Relaxed structures: InGaAl2N4

In InGaAl2N4, every Ga atom was replaced by B, Sc or Y. Each began in the structure of InGaAl2N4, and the atoms and the lattice relaxed within its symmetry.

InGaAl2N4 (Pmm2), unstable to distortion according to a learned potential, relaxed in PBE (VASP):
{"group": "Pmm2", "cell": {"a": 3.41, "b": 4.621, "c": 5.968}, "sites": [["Al", "1b", 0, 0.5, 0.3246], ["Al", "1c", 0.5, 0, 0.1701], ["Ga", "1d", 0.5, 0.5, 0.8436], ["In", "1a", 0, 0, 0.661], ["N", "1a", 0, 0, 0.3046], ["N", "1b", 0, 0.5, 0.655], ["N", "1c", 0.5, 0, 0.8629], ["N", "1d", 0.5, 0.5, 0.1782]]}

InBAl2N4 (Pmm2), unstable to distortion according to a learned potential, relaxed in PBE (VASP):
{"group": "Pmm2", "cell": {"a": 3.266, "b": 4.69, "c": 5.701}, "sites": [["Al", "1b", 0, 0.5, 0.3172], ["Al", "1c", 0.5, 0, 0.1614], ["B", "1d", 0.5, 0.5, 0.8625], ["In", "1a", 0, 0, 0.6654], ["N", "1a", 0, 0, 0.304], ["N", "1b", 0, 0.5, 0.6973], ["N", "1c", 0.5, 0, 0.8585], ["N", "1d", 0.5, 0.5, 0.1338]]}

InYAl2N4 (Pmm2), unstable to distortion according to a learned potential, relaxed in PBE (VASP):
{"group": "Pmm2", "cell": {"a": 3.495, "b": 4.687, "c": 6.356}, "sites": [["Al", "1b", 0, 0.5, 0.3277], ["Al", "1c", 0.5, 0, 0.1772], ["In", "1a", 0, 0, 0.6502], ["N", "1a", 0, 0, 0.306], ["N", "1b", 0, 0.5, 0.6253], ["N", "1c", 0.5, 0, 0.8707], ["N", "1d", 0.5, 0.5, 0.2002], ["Y", "1d", 0.5, 0.5, 0.8428]]}

InScAl2N4 (Pmm2), held on the lattice of InGaAl2N4, relaxed in PBE (VASP):
{"group": "Pmm2", "cell": {"a": 3.41, "b": 4.621, "c": 5.968}, "sites": [["Al", "1b", 0, 0.5, 0.3259], ["Al", "1c", 0.5, 0, 0.1747], ["In", "1a", 0, 0, 0.6577], ["N", "1a", 0, 0, 0.3041], ["N", "1b", 0, 0.5, 0.6414], ["N", "1c", 0.5, 0, 0.8657], ["N", "1d", 0.5, 0.5, 0.1899], ["Sc", "1d", 0.5, 0.5, 0.8405]]}
